Relaxed structures: KNiS2

Films of KNiS2 with (001) faces were cut to different thicknesses. Each has the bulk's composition, and bare surfaces. The in-plane lattice was held at the bulk's, and all atoms relaxed.

KNiS2 (C2/c), relaxed in PBE (VASP):
{"group": "C2/c", "cell": {"a": 6.874, "b": 10.801, "c": 5.528, "beta": 112.74}, "sites": [["K", "4e", 0, 0.3638, 0.75], ["Ni", "4e", 0, 0.0003, 0.25], ["S", "8f", 0.1846, 0.1113, 0.5872]]}

KNiS2 (C2/c), relaxed in AM05 (SIESTA):
{"group": "C2/c", "cell": {"a": 6.716, "b": 10.596, "c": 5.413, "beta": 112.78}, "sites": [["K", "4e", 0, 0.3662, 0.75], ["Ni", "4e", 0, 0.0019, 0.75], ["S", "8f", 0.1871, 0.116, 0.584]]}

The (001) surface of KNiS2 (C2/c), 5.1 Å film, relaxed in PBE (VASP):
8
Lattice="6.401 -0.0002 0 -2.7074 5.8002 0 0 0 17.2088" pbc="T T F"
S 1.816 0.545 6.887
K -0.211 3.054 7.105
S 2.975 3.707 7.399
Ni -2.421 5.475 7.94
Ni 2.261 4.326 9.269
S 5.974 0.293 9.81
K 2.758 0.947 10.104
S 0.731 3.456 10.322

The (001) surface of KNiS2 (C2/c), 5.1 Å film, relaxed in AM05 (SIESTA):
8
Lattice="6.2707 -0.0089 0 -2.6602 5.6785 0 0 0 17.2088" pbc="T T F"
S 1.901 0.502 6.963
K -0.253 2.868 7.116
S 2.863 3.618 7.375
Ni -2.324 5.319 7.981
Ni 2.154 4.27 9.228
S 5.899 0.284 9.833
K 2.743 1.043 10.093
S 0.589 3.409 10.245

The (001) surface of KNiS2 (C2/c), 7.6 Å film, relaxed in PBE (VASP):
12
Lattice="6.401 -0.0002 0 -2.7074 5.8002 0 0 0 19.7582" pbc="T T F"
S 1.457 0.366 6.508
K 0.306 3.303 7.051
Ni 3.763 5.405 7.817
S 3.516 3.38 8.145
S 5.466 0.793 9.233
K 2.323 0.7 9.879
Ni 2.747 4.506 9.879
S 0.861 3.613 10.525
S 4.093 4.286 11.613
Ni 2.362 3.205 11.941
K 5.512 1.427 12.707
S 2.259 1.626 13.25

The (001) surface of KNiS2 (C2/c), 7.6 Å film, relaxed in AM05 (SIESTA):
12
Lattice="6.2707 -0.0089 0 -2.6602 5.6785 0 0 0 19.7582" pbc="T T F"
S 1.476 0.427 6.573
K 0.335 3.298 7.11
Ni 3.7 5.293 7.859
S 3.469 3.265 8.179
S 5.336 0.811 9.238
K 2.25 0.697 9.879
Ni 2.677 4.41 9.879
S 0.792 3.532 10.52
S 4.05 4.177 11.579
Ni 2.31 3.11 11.899
K 5.354 1.325 12.648
S 2.167 1.513 13.185

The (001) surface of KNiS2 (C2/c), 10.2 Å film, relaxed in PBE (VASP):
16
Lattice="6.401 -0.0002 0 -2.7074 5.8002 0 0 0 22.3077" pbc="T T F"
S 1.542 0.434 6.417
K 0.208 3.303 6.885
Ni 3.844 5.445 7.704
S 3.377 3.425 7.998
S 5.457 0.784 9.092
Ni 2.683 4.516 9.724
K 2.299 0.868 9.881
S 1.028 3.807 10.866
S 4.068 4.195 11.441
K 5.504 1.334 12.426
Ni 2.413 3.486 12.584
S 2.346 1.417 13.216
S 1.718 4.577 14.309
Ni 1.251 2.557 14.603
K -1.513 4.699 15.422
S -0.14 1.768 15.891

The (001) surface of KNiS2 (C2/c), 10.2 Å film, relaxed in AM05 (SIESTA):
16
Lattice="6.2707 -0.0089 0 -2.6602 5.6785 0 0 0 22.3077" pbc="T T F"
S 1.634 0.458 6.533
K 0.35 3.284 7.051
Ni -2.444 5.317 7.775
S 3.452 3.281 8.116
S 5.342 0.773 9.102
Ni 2.664 4.404 9.771
K 2.249 0.819 9.938
S 0.955 3.68 10.813
S 4.026 4.142 11.495
K 5.392 1.325 12.37
Ni 2.317 3.418 12.536
S 2.299 1.37 13.205
S 1.529 4.541 14.192
Ni 1.154 2.513 14.532
K -1.639 4.546 15.257
S -0.263 1.694 15.775
